Monoclinic Na2Ti3CrO9 from first principles

The starting structure is that of K2Ti4O9 (C2/m), with the Ti on one of its sites replaced by Cr, and K replaced by Na.

VASP relaxed the atoms and the lattice in PBE+U, with PBE PAW potentials (O, Na_pv, Ti_pv, Cr_pv), a 520 eV cutoff, Gaussian smearing of 0.05 eV, U = 3.7 eV on Cr d and 6×6×2 k-points along the computed cell's own vectors. r2SCAN was run once at that geometry, with no U, from the same starting spins. Its potential for Cr has the 3p shell in the core. The spins are collinear and spin–orbit coupling is left out, so no moment has an orbital part. An atom's moment is the part within a sphere round it, so the atoms' moments needn't add up to the cell's. In a test, such moments on V to Ni lay typically 0.2 to 0.4 μB from measured ordered moments. In a test, a search of spin orders like the one below ended with antiparallel spins for three in four known antiferromagnets, and with parallel ones for seven in eight ferromagnets.

Computing times, on virtual CPUs of a shared Intel Xeon server
Method | k-points | Work | Runs | Total CPU time
PBE+U (VASP) | 6×6×2 | 1 cell of 30 atoms, relaxed | 4 | 4.5 h
r2SCAN (VASP) | 6×6×2 | 1 cell of 30 atoms, fixed geometry | 1 | 2.6 h
A total includes any relaxation, mostly from another method's geometry, and further runs for band edges, spin states, other properties or references, whose cells and meshes can differ.

The PBE+U formation energy is against the pure elements, each relaxed by the same method but with no U on Cr. It includes the fitted corrections of Wang et al. (2021) that the Materials Project uses: −0.687 eV for each O and −1.999 eV for each Cr. In a test on known compounds, such values lay typically 0.05 eV per atom from measured enthalpies, and over 0.18 in one case of ten. It doesn't show whether the crystal is stable against other compounds.

Net spin moment of the 30-atom cell: PBE+U gives 4.00 μB, r2SCAN gives 4.00 μB
Formation energy: PBE+U gives −2.908 eV/atom
Volume: PBE+U gives 12.63 Å³ per atom

In PBE+U the state given has parallel spins, and a gap at the computed k-points. Its spins started with sizes of 0.6 μB on Ti and 4 μB on Cr. The crystal was first relaxed from a start with parallel spins, and one other pattern of signs was then tried at that geometry. The first state is the one given. The other had antiparallel spins that cancel, and lay within 1 meV per atom of Cr of it, above or below. So small a difference leaves the true order open. The relaxation kept the symmetry of the atoms and their starting spins. Any distortions of under 0.02 Å were then averaged out.

The crystal is monoclinic, C2/m (No. 12), with a = 17.461 Å, b = 3.727 Å, c = 12.177 Å, β = 107.0°. These and the sites are of the conventional cell, and the computed one has 30 atoms.

Element | Site | Position | Spin moment in PBE+U (μB) | Spin moment in r2SCAN (μB)
O | 4i | 0.2308, 0, 0.2956 | −0.01 | 0.00
O | 4i | 0.6874, 0, 0.1392 | −0.05 | −0.04
O | 4i | 0.6449, 0, 0.3533 | −0.02 | −0.02
O | 4i | 0.2683, 0, 0.0780 | −0.01 | 0.00
O | 4i | 0.0756, 0, 0.1768 | −0.12 | −0.11
O | 4i | 0.0167, 0, 0.3728 | 0.00 | −0.01
O | 4i | 0.8892, 0, 0.0424 | 0.00 | 0.02
O | 4i | 0.1556, 0, 0.7423 | 0.00 | 0.00
O | 4i | 0.1749, 0, 0.5276 | 0.00 | 0.00
Na | 4i | 0.4247, 0, 0.3803 | 0.00 | 0.00
Na | 4i | 0.4830, 0, 0.1321 | 0.00 | 0.00
Ti | 4i | 0.2429, 0, 0.6665 | 0.01 | 0.01
Ti | 4i | 0.1129, 0, 0.3628 | 0.02 | 0.02
Ti | 4i | 0.8043, 0, 0.1028 | 0.01 | 0.01
Cr | 4i | 0.1609, 0, 0.1278 | 2.15 | 2.08